Relaxed structures: InGa5P3As3

Biaxial strain was applied to InGa5P3As3 in the (001) plane. Positive strain is tensile. Indices refer to the conventional cell of the ordered crystal (Cm). The atoms and the rest of the lattice relaxed, so that the only stress is the imposed one.

InGa5P3As3 (Cm), relaxed in r2SCAN (GPAW):
{"group": "Cm", "cell": {"a": 14.815, "b": 3.983, "c": 9.531, "beta": 105.95}, "sites": [["As", "2a", 0.1036, 0.5, 0.0758], ["As", "2a", 0.264, 0, 0.4069], ["As", "2a", 0.4857, 0.5, 0.3458], ["Ga", "2a", 0.0584, 0, 0.6129], ["Ga", "2a", 0.1125, 0, 0.2256], ["Ga", "2a", 0.2232, 0.5, 0.9428], ["Ga", "2a", 0.277, 0.5, 0.5597], ["Ga", "2a", 0.3859, 0, 0.2748], ["In", "2a", 0.4414, 0, 0.8853], ["P", "2a", 0.1541, 0.5, 0.6829], ["P", "2a", 0.314, 0, 0.0164], ["P", "2a", 0.4303, 0.5, 0.7211]]}

InGa5P3As3 (Cm), -0.75% biaxial strain in the (001) plane, relaxed in PBEsol (VASP):
{"group": "Cm", "cell": {"a": 14.623, "b": 3.935, "c": 9.533, "beta": 105.88}, "sites": [["As", "2a", 0.1041, 0.5, 0.0758], ["As", "2a", 0.2637, 0, 0.407], ["As", "2a", 0.4858, 0.5, 0.3469], ["Ga", "2a", 0.0587, 0, 0.6133], ["Ga", "2a", 0.1122, 0, 0.2255], ["Ga", "2a", 0.2235, 0.5, 0.9415], ["Ga", "2a", 0.2768, 0.5, 0.5603], ["Ga", "2a", 0.3852, 0, 0.2736], ["In", "2a", 0.4413, 0, 0.8851], ["P", "2a", 0.1546, 0.5, 0.6837], ["P", "2a", 0.3139, 0, 0.0172], ["P", "2a", 0.4301, 0.5, 0.72]]}

InGa5P3As3 (Cm), -0.75% biaxial strain in the (001) plane, relaxed in r2SCAN (GPAW):
{"group": "Cm", "cell": {"a": 14.705, "b": 3.953, "c": 9.58, "beta": 105.85}, "sites": [["As", "2a", 0.1034, 0.5, 0.0755], ["As", "2a", 0.2637, 0, 0.4064], ["As", "2a", 0.4861, 0.5, 0.3469], ["Ga", "2a", 0.0584, 0, 0.6127], ["Ga", "2a", 0.1123, 0, 0.2253], ["Ga", "2a", 0.2231, 0.5, 0.9426], ["Ga", "2a", 0.2767, 0.5, 0.5593], ["Ga", "2a", 0.3858, 0, 0.2746], ["In", "2a", 0.4413, 0, 0.8849], ["P", "2a", 0.1546, 0.5, 0.6838], ["P", "2a", 0.3145, 0, 0.0174], ["P", "2a", 0.4301, 0.5, 0.7205]]}

InGa5P3As3 (Cm), -1.5% biaxial strain in the (001) plane, relaxed in PBEsol (VASP):
{"group": "Cm", "cell": {"a": 14.513, "b": 3.905, "c": 9.581, "beta": 105.79}, "sites": [["As", "2a", 0.1038, 0.5, 0.0753], ["As", "2a", 0.2633, 0, 0.4064], ["As", "2a", 0.4864, 0.5, 0.3483], ["Ga", "2a", 0.0589, 0, 0.6134], ["Ga", "2a", 0.1118, 0, 0.2249], ["Ga", "2a", 0.2236, 0.5, 0.9415], ["Ga", "2a", 0.2765, 0.5, 0.5596], ["Ga", "2a", 0.3852, 0, 0.2737], ["In", "2a", 0.4411, 0, 0.8845], ["P", "2a", 0.1552, 0.5, 0.6849], ["P", "2a", 0.3145, 0, 0.0184], ["P", "2a", 0.4298, 0.5, 0.7192]]}

InGa5P3As3 (Cm), -1.5% biaxial strain in the (001) plane, relaxed in r2SCAN (GPAW):
{"group": "Cm", "cell": {"a": 14.594, "b": 3.923, "c": 9.628, "beta": 105.76}, "sites": [["As", "2a", 0.1031, 0.5, 0.0749], ["As", "2a", 0.2633, 0, 0.4058], ["As", "2a", 0.4867, 0.5, 0.3483], ["Ga", "2a", 0.0586, 0, 0.6128], ["Ga", "2a", 0.1119, 0, 0.2248], ["Ga", "2a", 0.2233, 0.5, 0.9426], ["Ga", "2a", 0.2763, 0.5, 0.5587], ["Ga", "2a", 0.3858, 0, 0.2747], ["In", "2a", 0.441, 0, 0.8843], ["P", "2a", 0.1552, 0.5, 0.685], ["P", "2a", 0.3151, 0, 0.0186], ["P", "2a", 0.4297, 0.5, 0.7197]]}

InGa5P3As3 (Cm), -2.25% biaxial strain in the (001) plane, relaxed in PBEsol (VASP):
{"group": "Cm", "cell": {"a": 14.402, "b": 3.876, "c": 9.631, "beta": 105.7}, "sites": [["As", "2a", 0.1036, 0.5, 0.0749], ["As", "2a", 0.2629, 0, 0.4059], ["As", "2a", 0.4869, 0.5, 0.3495], ["Ga", "2a", 0.059, 0, 0.6133], ["Ga", "2a", 0.1115, 0, 0.2245], ["Ga", "2a", 0.2236, 0.5, 0.9414], ["Ga", "2a", 0.2761, 0.5, 0.5592], ["Ga", "2a", 0.3851, 0, 0.2736], ["In", "2a", 0.4409, 0, 0.8839], ["P", "2a", 0.1557, 0.5, 0.686], ["P", "2a", 0.3151, 0, 0.0195], ["P", "2a", 0.4296, 0.5, 0.7185]]}

InGa5P3As3 (Cm), -2.25% biaxial strain in the (001) plane, relaxed in r2SCAN (GPAW):
{"group": "Cm", "cell": {"a": 14.483, "b": 3.894, "c": 9.677, "beta": 105.67}, "sites": [["As", "2a", 0.1028, 0.5, 0.0746], ["As", "2a", 0.263, 0, 0.4053], ["As", "2a", 0.4871, 0.5, 0.3494], ["Ga", "2a", 0.0587, 0, 0.6126], ["Ga", "2a", 0.1117, 0, 0.2244], ["Ga", "2a", 0.2232, 0.5, 0.9425], ["Ga", "2a", 0.2761, 0.5, 0.5582], ["Ga", "2a", 0.3857, 0, 0.2746], ["In", "2a", 0.4408, 0, 0.8838], ["P", "2a", 0.1557, 0.5, 0.686], ["P", "2a", 0.3157, 0, 0.0197], ["P", "2a", 0.4295, 0.5, 0.7191]]}

InGa5P3As3 (Cm), -2.25% biaxial strain in the (001) plane, other dimensions held, relaxed in PBEsol (VASP):
{"group": "Cm", "cell": {"a": 14.402, "b": 3.876, "c": 9.468, "beta": 105.62}, "sites": [["As", "2a", 0.104, 0.5, 0.0753], ["As", "2a", 0.2632, 0, 0.4066], ["As", "2a", 0.4861, 0.5, 0.3482], ["Ga", "2a", 0.059, 0, 0.6132], ["Ga", "2a", 0.1118, 0, 0.2251], ["Ga", "2a", 0.2237, 0.5, 0.941], ["Ga", "2a", 0.2765, 0.5, 0.56], ["Ga", "2a", 0.3851, 0, 0.2737], ["In", "2a", 0.4413, 0, 0.8849], ["P", "2a", 0.1549, 0.5, 0.6847], ["P", "2a", 0.3143, 0, 0.0185], ["P", "2a", 0.4299, 0.5, 0.7189]]}

InGa5P3As3 (Cm), -2.25% biaxial strain in the (001) plane, other dimensions held, relaxed in r2SCAN (GPAW):
{"group": "Cm", "cell": {"a": 14.482, "b": 3.894, "c": 9.515, "beta": 105.6}, "sites": [["As", "2a", 0.1032, 0.5, 0.0749], ["As", "2a", 0.2633, 0, 0.4059], ["As", "2a", 0.4865, 0.5, 0.3481], ["Ga", "2a", 0.0587, 0, 0.6126], ["Ga", "2a", 0.112, 0, 0.2249], ["Ga", "2a", 0.2233, 0.5, 0.9423], ["Ga", "2a", 0.2764, 0.5, 0.5589], ["Ga", "2a", 0.3857, 0, 0.2747], ["In", "2a", 0.4412, 0, 0.8846], ["P", "2a", 0.155, 0.5, 0.6848], ["P", "2a", 0.3149, 0, 0.0187], ["P", "2a", 0.4298, 0.5, 0.7196]]}
